Crystal record: Cu4STe3 (P4mm)

This crystal was built from Fe4STe3 (P4mm) by replacing Fe by Cu.

Structure relaxed by r2SCAN+rVV10 in the program VASP.

Computing times, on virtual CPUs of a shared Intel Xeon server
Method | k-points | One run
r2SCAN+rVV10 (VASP) | 11×11×3 | 3.4 min on 8 CPUs
TM (VASP) | 11×11×3 | 7.2 min on 2 CPUs
TPSS (VASP) | 11×11×3 | 8.9 min on 2 CPUs
HSE06 (VASP) | 6×6×2 | 13 min on 16 CPUs
One run is the wall time to compute the 8-atom cell from scratch, at fixed geometry with those k-points, plus any analysis of its bands, orbitals and charges, which differs between methods.

The formation energy's elemental references include the S8 molecule. The density of states is a broadened average over interpolated bands, and can be 20% or more from the value at the Fermi level itself.

Property | r2SCAN+rVV10
Formation energy (eV/atom) | −0.115
Volume per atom (Å³) | 21.01
Density of states at E_F (states/eV per atom) | 0.56

It has no band gap in r2SCAN+rVV10, and the states at the Fermi level are mainly Cu d and Te p.

The crystal is tetragonal (P4mm). Its primitive cell in extended XYZ format, in Å:
8
Lattice="-3.7722 0 0 0 -3.7722 0 0 0 11.8121" pbc="T T T"
S -1.886 -1.886 4.326
Cu -1.886 0 0.06
Cu 0 -1.886 0.06
Cu -1.886 0 5.602
Cu 0 -1.886 5.602
Te 0 0 1.83
Te 0 0 7.405
Te -1.886 -1.886 10.091